Computed properties of Mg3Si2 (P4/mbm)

Mg3Si2 was built from Sc3Si2 (P4/mbm) by replacing Sc by Mg.

Structure relaxed by r2SCAN in a DFT program. Relaxed separately: the hybrid HSE06.

Computing times, on virtual CPUs of a shared AMD EPYC server
Method | k-points | One run
r2SCAN | 4×4×8 | 23 s on 1 CPU
r2SCAN+SOC | 4×4×8 | 49 s on 1 CPU
HISS | 4×4×8 | 37 s on 4 CPUs
HSE06 | 4×4×8 | 38 s on 4 CPUs
One run is the wall time to compute the 10-atom cell from scratch, at fixed geometry with those k-points, plus any analysis of its bands, orbitals and charges, which differs between methods.

The resistivity is only the part that phonons cause in a perfect, ordered crystal, by the Boltzmann equation with harmonic phonons and no thermal expansion. In tests, half of 74 compounds measured 1.1 to 2 times r2SCAN's value, or 1.2 to 2.1 times PBEsol's, in part from their defects. A quarter measured more, carbides often several times as much, and a few about a third less than was computed. The mean over directions is the inverse of the mean conductivity, and is near a polycrystal's value. HSE06 tends to make a metal's bands too wide and its moments too large, so a GGA is often nearer to measurement.

Method | Formation energy (eV/atom) | Volume per atom (Å³) | Resistivity from phonons at 300 K (mean over directions), in μΩ cm | Bulk modulus (GPa)
r2SCAN | −0.049 | 19.03 | 11.4 | n/a
HSE06 | −0.040 | 19.09 | n/a | 63

It has no band gap in r2SCAN, and the states at the Fermi level are mainly Si p and Mg p. It has none in HISS or HSE06 either.

At 0 K, r2SCAN finds no imaginary vibration in a supercell of 120 atoms.

The crystal is tetragonal (P4/mbm). Its primitive cell in JSON:
{"lattice_angstrom": [[6.8901, 0.0, 0.0], [0.0, 6.8901, 0.0], [0.0, 0.0, 4.0095]], "species": ["Si", "Si", "Si", "Si", "Mg", "Mg", "Mg", "Mg", "Mg", "Mg"], "fractional": [[0.3805, 0.8805, 0.0], [0.6195, 0.1195, 0.0], [0.1195, 0.3805, 0.0], [0.8805, 0.6195, 0.0], [0.0, 0.0, 0.0], [0.5, 0.5, 0.0], [0.1778, 0.6778, 0.5], [0.8222, 0.3222, 0.5], [0.3222, 0.1778, 0.5], [0.6778, 0.8222, 0.5]]}